Relaxed structures: MnFe3Si4

Biaxial strain was applied to MnFe3Si4 in the (0001) plane. Positive strain is tensile. Indices refer to the conventional cell of the ordered crystal (R3). On the cubic axes of the simpler crystal in which Mn and Fe aren't told apart, (0001) is of the type {111}. The atoms and the rest of the lattice relaxed, so that the only stress is the imposed one.

MnFe3Si4 (R3), -1.6% biaxial strain in the (0001) plane, spin-polarized, relaxed in PBEsol (GPAW):
{"group": "R3", "cell": {"a": 6.17, "c": 7.762}, "sites": [["Fe", "9b", 0.0186, 0.7584, 0.4837], ["Mn", "3a", 0, 0, 0.0007], ["Si", "3a", 0, 0, 0.705], ["Si", "9b", 0.1066, 0.3982, 0.9169]]}

MnFe3Si4 (R3), -0.8% biaxial strain in the (0001) plane, spin-polarized, relaxed in PBEsol (GPAW):
{"group": "R3", "cell": {"a": 6.221, "c": 7.724}, "sites": [["Fe", "9b", 0.0179, 0.7576, 0.484], ["Mn", "3a", 0, 0, 0.0005], ["Si", "3a", 0, 0, 0.7045], ["Si", "9b", 0.1063, 0.3977, 0.9168]]}

MnFe3Si4 (R3), +0.8% biaxial strain in the (0001) plane, spin-polarized, relaxed in PBEsol (GPAW):
{"group": "R3", "cell": {"a": 6.321, "c": 7.655}, "sites": [["Fe", "9b", 0.0893, 0.6831, 0.182], ["Mn", "3a", 0, 0, 0.9997], ["Si", "3a", 0, 0, 0.2966], ["Si", "9b", 0.0422, 0.27, 0.7501]]}

MnFe3Si4 (R3), +1.6% biaxial strain in the (0001) plane, spin-polarized, relaxed in PBEsol (GPAW):
{"group": "R3", "cell": {"a": 6.371, "c": 7.623}, "sites": [["Fe", "9b", 0.0885, 0.6823, 0.1817], ["Mn", "3a", 0, 0, 0.9997], ["Si", "3a", 0, 0, 0.2972], ["Si", "9b", 0.0424, 0.2706, 0.7502]]}

MnFe3Si4 (R3), +1.6% biaxial strain in the (0001) plane, other dimensions held, spin-polarized, relaxed in PBEsol (GPAW):
{"group": "R3", "cell": {"a": 6.371, "c": 7.689}, "sites": [["Fe", "9b", 0.0885, 0.6819, 0.1817], ["Mn", "3a", 0, 0, 0.0004], ["Si", "3a", 0, 0, 0.2972], ["Si", "9b", 0.0426, 0.2703, 0.75]]}
